Relaxed structures: BaO

In BaO, every O atom was replaced by S, Se or Te. Each began in the structure of BaO, and the atoms and the lattice relaxed within its symmetry.

BaO (P63/mmc), relaxed in MS-PBEl (VASP):
{"group": "P6_3/mmc", "cell": {"a": 3.813, "c": 6.638}, "sites": [["Ba", "2c", "1/3", "2/3", 0.25], ["O", "2a", 0, 0, 0]]}

BaS (P63/mmc), relaxed in r2SCAN (VASP):
{"group": "P6_3/mmc", "cell": {"a": 4.402, "c": 7.767}, "sites": [["Ba", "2c", "1/3", "2/3", 0.25], ["S", "2a", 0, 0, 0]]}

BaS (P63/mmc), relaxed in MS-PBEl (VASP):
{"group": "P6_3/mmc", "cell": {"a": 4.435, "c": 7.799}, "sites": [["Ba", "2c", "1/3", "2/3", 0.25], ["S", "2a", 0, 0, 0]]}

BaSe (P63/mmc), relaxed in r2SCAN (VASP):
{"group": "P6_3/mmc", "cell": {"a": 4.559, "c": 8.064}, "sites": [["Ba", "2c", "1/3", "2/3", 0.25], ["Se", "2a", 0, 0, 0]]}

BaSe (P63/mmc), relaxed in MS-PBEl (VASP):
{"group": "P6_3/mmc", "cell": {"a": 4.595, "c": 8.1}, "sites": [["Ba", "2c", "1/3", "2/3", 0.25], ["Se", "2a", 0, 0, 0]]}

BaTe (P63/mmc), relaxed in r2SCAN (VASP):
{"group": "P6_3/mmc", "cell": {"a": 4.842, "c": 8.625}, "sites": [["Ba", "2c", "1/3", "2/3", 0.25], ["Te", "2a", 0, 0, 0]]}

BaTe (P63/mmc), relaxed in PBEsol (VASP):
{"group": "P6_3/mmc", "cell": {"a": 4.756, "c": 8.472}, "sites": [["Ba", "2c", "1/3", "2/3", 0.25], ["Te", "2a", 0, 0, 0]]}

BaTe (P63/mmc), relaxed in MS-PBEl (VASP):
{"group": "P6_3/mmc", "cell": {"a": 4.881, "c": 8.654}, "sites": [["Ba", "2c", "1/3", "2/3", 0.25], ["Te", "2a", 0, 0, 0]]}
